Crystal record: Co2Ni2PdSi10 (Imm2)

Co2Ni2PdSi10 was derived from Co2Ni3Si10 (Immm; itself made from NiSi2 by substitution) by replacing 33.3% of the Ni by Pd in an ordered pattern.

The geometry is from r2SCAN (VASP, 450 eV cutoff) under symmetry constraints. Values from PBEsol (VASP) and the machine-learned potential PET-OMat-S follow a separate relaxation.

Computing times, on virtual CPUs of a shared Intel Xeon server
Method | k-points | One run
r2SCAN (VASP) | 8×8×8 | not given
r2SCAN (GPAW) | 8×8×8 | 81 min on 8 CPUs
PBEsol (VASP) | 8×8×8 | not given
revTPSS (VASP) | 8×8×8 | not given
PET-OMat-S | n/a | under 1 s on 1 CPU
One run is the wall time to compute the 15-atom cell from scratch, at fixed geometry with those k-points, plus any analysis of its bands, orbitals and charges, which differs between methods.

The properties listed below are for a state with no moment on Co or Ni. The density of states is a broadened average over interpolated bands, and can be 20% or more from the value at the Fermi level itself.

The crystal is orthorhombic (Imm2). Its primitive cell in extended XYZ format, in Å:
15
Lattice="0 -3.8096 0 -5.4544 0 0 2.7272 1.9048 -9.5473" pbc="T T T"
Si -1.334 -1.905 -3.833
Si -4.121 -1.905 -3.833
Si 1.405 0 -5.601
Si -1.405 0 -5.601
Si -1.493 -1.905 -7.587
Si 1.493 -1.905 -7.587
Si -1.315 -1.905 -0.111
Si -4.139 -1.905 -0.111
Si -4.077 0 -1.959
Si -1.377 0 -1.959
Co 0 0 -3.769
Co -2.727 -1.905 -5.677
Pd 0 0 -7.676
Ni 0 0 -0.048
Ni -2.727 -1.905 -1.933

At 0 K, PET-OMat-S finds no imaginary vibration in a supercell of 60 atoms. Its r2SCAN energy of mixing from Co2Ni3Si10 and Co2Pd3Si10 in the Immm structure is +10 meV/atom.

Property | Method and value
Formation energy (eV/atom) | r2SCAN gives −0.362, PBEsol gives −0.492, PET-OMat-S gives −0.375
Volume per atom (Å³) | r2SCAN gives 13.23, PBEsol gives 13.26, PET-OMat-S gives 13.58
Bulk modulus (GPa) | PET-OMat-S gives 147
Density of states within 0.4 eV of E_F (states/eV per atom) | r2SCAN gives 0.17, PBEsol gives 0.20

It has no band gap in r2SCAN. The tight-binding model GFN1-xTB disagrees on the volume per atom, giving 14.78 Å³.